Relaxed structures: VGa2O4

One point defect at a time was put into VGa2O4: O vacancy (next to 2 Ga and 2 V); Ga vacancy (4-fold site); O interstitial. The perfect cell has 28 atoms. Its lattice was held, and the atoms relaxed.

VGa2O4 (Imma), spin-polarized, relaxed in r2SCAN+D3(BJ):
{"group": "Imma", "cell": {"a": 5.71, "b": 6.017, "c": 8.409}, "sites": [["Ga", "4a", 0, 0, 0], ["Ga", "4e", 0, 0.25, 0.3652], ["O", "8h", 0, 0.0016, 0.2338], ["O", "8i", 0.236, 0.25, 0.9993], ["V", "4d", 0.25, 0.25, 0.75]]}

A neutral O vacancy (next to 2 Ga and 2 V) in VGa2O4 (Imma), 28-atom cell, spin-polarized, relaxed in r2SCAN:
27
Lattice="5.7321 0 0 0 -6.0335 0 0 0 -8.4268" pbc="T T T"
O 1.336 -1.527 -8.419
O 4.396 -1.526 -8.419
Ga 0 -0.038 -8.412
Ga 2.866 -4.521 -7.287
O 0 -3.01 -6.491
O 0 -6.009 -6.44
V 1.44 -1.494 -6.314
V 4.292 -1.494 -6.315
O 2.866 -3.016 -6.186
O 2.866 -6.001 -6.129
Ga 0 -4.486 -5.363
O 1.477 -4.438 -4.206
O 4.255 -4.438 -4.206
Ga 2.866 -2.981 -4.19
O 1.513 -1.489 -4.197
O 4.22 -1.489 -4.198
Ga 2.866 -5.96 -4.135
Ga 0 -1.598 -3.062
O 2.866 -3.023 -2.219
V 1.567 -4.66 -2.113
V 4.165 -4.661 -2.113
O 0 -3.172 -2.013
O 0 -0.037 -1.998
Ga 2.866 -1.271 -1.221
O 1.356 -4.556 -0.031
O 4.376 -4.556 -0.031
Ga 0 -3.027 -0.035

A neutral O vacancy (next to 2 Ga and 2 V) in VGa2O4 (Imma), 28-atom cell, spin-polarized, relaxed in PBEsol:
27
Lattice="5.6659 0 0 0 -6.0511 0 0 0 -8.4782" pbc="T T T"
O 1.326 -1.53 -8.412
O 4.339 -1.53 -8.411
Ga 2.833 -4.541 -7.335
O 0 -6.043 -6.467
O 0 -2.991 -6.53
V 1.43 -1.492 -6.35
V 4.237 -1.492 -6.349
O 2.833 -6.044 -6.157
O 2.833 -2.992 -6.246
Ga 0 -4.487 -5.387
O 1.484 -1.502 -4.271
O 4.182 -1.502 -4.27
O 1.451 -4.425 -4.207
O 4.215 -4.425 -4.207
Ga 2.833 -2.992 -4.22
Ga 2.833 -5.987 -4.101
Ga 0 -1.615 -3.085
O 2.833 -3.069 -2.236
V 1.615 -4.692 -2.134
V 4.051 -4.692 -2.134
O 5.665 -3.195 -2.027
O 0 -0.027 -2.026
Ga 2.833 -1.233 -1.2
O 1.349 -4.576 -0.075
O 4.318 -4.576 -0.075
Ga 0 -3.038 -0.057
Ga 0 -0.035 0

A neutral Ga vacancy (4-fold site) in VGa2O4 (Imma), 28-atom cell, spin-polarized, relaxed in r2SCAN:
27
Lattice="5.7321 0 0 0 -6.0335 0 0 0 -8.4268" pbc="T T T"
Ga 0 -6.03 -8.421
O 1.37 -4.525 -8.416
O 4.362 -4.525 -8.416
Ga 0 -3.02 -8.421
O 1.362 -1.508 -8.404
O 4.37 -1.508 -8.403
Ga 2.866 -4.525 -7.314
O 0 -3.006 -6.432
O 0 -0.01 -6.432
O 2.866 -2.997 -6.278
V 1.444 -1.508 -6.301
V 4.289 -1.508 -6.301
O 2.866 -0.019 -6.278
Ga 0 -4.525 -5.269
O 1.576 -1.508 -4.388
O 4.156 -1.508 -4.388
O 1.539 -4.525 -4.185
O 4.194 -4.525 -4.184
Ga 2.866 -2.941 -4.219
Ga 2.866 -0.076 -4.219
O 2.867 -5.975 -2.212
O 2.867 -3.075 -2.212
V 1.387 -4.525 -2.087
V 4.347 -4.525 -2.086
O 5.73 -5.836 -1.87
O 5.73 -3.214 -1.87
Ga 2.866 -1.508 -1.161

A neutral Ga vacancy (4-fold site) in VGa2O4 (Imma), 28-atom cell, spin-polarized, relaxed in PBEsol:
27
Lattice="5.6659 0 0 0 -6.0511 0 0 0 -8.4782" pbc="T T T"
Ga 0 -3.015 -8.461
Ga 0 -0.011 -8.461
O 1.368 -1.513 -8.418
O 4.298 -1.513 -8.418
Ga 2.833 -4.538 -7.391
O 0 -2.971 -6.467
O 0 -0.054 -6.467
V 1.528 -1.513 -6.35
V 4.137 -1.513 -6.35
O 2.833 -6.038 -6.306
O 2.833 -3.038 -6.306
Ga 0 -4.538 -5.329
O 1.549 -1.513 -4.468
O 4.116 -1.513 -4.468
O 1.505 -4.538 -4.169
O 4.161 -4.538 -4.169
Ga 2.833 -2.96 -4.218
Ga 2.833 -0.066 -4.218
O 2.833 -5.992 -2.228
O 2.833 -3.085 -2.228
V 1.356 -4.538 -2.105
V 4.31 -4.538 -2.105
O 0 -5.876 -1.87
O 0 -3.2 -1.87
Ga 2.833 -1.513 -1.181
O 1.353 -4.538 -0.024
O 4.312 -4.538 -0.024

A neutral O interstitial in VGa2O4 (Imma), 28-atom cell, spin-polarized, relaxed in r2SCAN:
29
Lattice="5.7321 0 0 0 -6.0335 0 0 0 -8.4268" pbc="T T T"
O 1.372 -1.608 -8.409
O 4.353 -1.608 -8.409
Ga 5.728 -6.011 -8.217
Ga 2.862 -4.492 -7.38
O 5.729 -3.091 -6.453
O 5.729 -6.023 -6.378
O 2.862 -6.015 -6.263
O 2.862 -3.004 -6.303
V 1.424 -1.548 -6.335
V 4.3 -1.548 -6.335
Ga 5.729 -4.537 -5.213
Ga 2.862 -5.954 -4.317
O 1.658 -4.32 -4.254
O 4.067 -4.32 -4.255
Ga 2.862 -2.89 -4.229
O 1.558 -1.483 -4.237
O 4.167 -1.483 -4.237
O 5.729 -5.58 -3.567
Ga 5.728 -1.393 -3.126
V 1.287 -4.673 -2.262
V 4.437 -4.673 -2.262
O 2.862 -0.037 -2.27
O 2.862 -3.211 -2.179
O 5.728 -3.056 -2.097
O 5.728 -0.115 -1.578
Ga 2.862 -1.618 -1.137
O 1.355 -4.528 -0.115
O 4.369 -4.528 -0.115
Ga 5.728 -3.028 -0.039

A neutral O interstitial in VGa2O4 (Imma), 28-atom cell, spin-polarized, relaxed in PBEsol:
29
Lattice="5.6659 0 0 0 -6.0511 0 0 0 -8.4782" pbc="T T T"
O 1.369 -1.595 -8.4
O 4.29 -1.595 -8.4
Ga 5.662 -0.004 -8.264
Ga 2.829 -4.529 -7.48
O 5.662 -3.03 -6.478
O 2.829 -3.059 -6.365
V 1.532 -1.557 -6.382
V 4.126 -1.557 -6.382
O 5.662 -0.057 -6.401
O 2.829 -6.017 -6.289
Ga 5.662 -4.549 -5.276
Ga 2.829 -5.937 -4.311
O 1.607 -4.296 -4.252
O 4.052 -4.296 -4.252
O 1.539 -1.477 -4.321
O 4.119 -1.477 -4.321
Ga 2.829 -2.879 -4.176
O 5.662 -5.639 -3.597
Ga 5.662 -1.432 -3.174
O 2.829 -6.05 -2.294
V 1.196 -4.692 -2.278
V 4.463 -4.692 -2.279
O 2.829 -3.23 -2.184
O 5.662 -3.061 -2.095
O 5.662 -0.149 -1.6
Ga 2.829 -1.602 -1.157
O 1.321 -4.553 -0.148
O 4.338 -4.553 -0.148
Ga 5.662 -3.038 -0.013

A neutral O interstitial in VGa2O4 (Imma), 28-atom cell, spin-polarized, relaxed in r2SCAN+D3(BJ):
29
Lattice="5.7103 0 0 0 -6.0168 0 0 0 -8.4086" pbc="T T T"
O 1.368 -1.603 -8.39
O 4.335 -1.603 -8.39
Ga 5.707 -5.999 -8.198
Ga 2.851 -4.48 -7.365
O 5.707 -6.003 -6.362
O 5.707 -3.085 -6.443
O 2.851 -2.997 -6.289
V 1.418 -1.543 -6.321
V 4.285 -1.543 -6.321
O 2.851 -5.997 -6.25
Ga 5.707 -4.522 -5.203
Ga 2.852 -5.935 -4.308
O 1.65 -4.305 -4.246
O 4.053 -4.305 -4.246
Ga 2.851 -2.879 -4.221
O 1.55 -1.477 -4.227
O 4.153 -1.477 -4.227
O 5.707 -5.565 -3.56
Ga 5.707 -1.391 -3.116
V 1.282 -4.661 -2.256
V 4.421 -4.661 -2.256
O 2.851 -0.038 -2.265
O 2.851 -3.202 -2.174
O 5.707 -3.046 -2.092
O 5.707 -0.12 -1.574
Ga 2.851 -1.613 -1.136
O 1.351 -4.517 -0.118
O 4.352 -4.517 -0.117
Ga 5.707 -3.022 -0.039
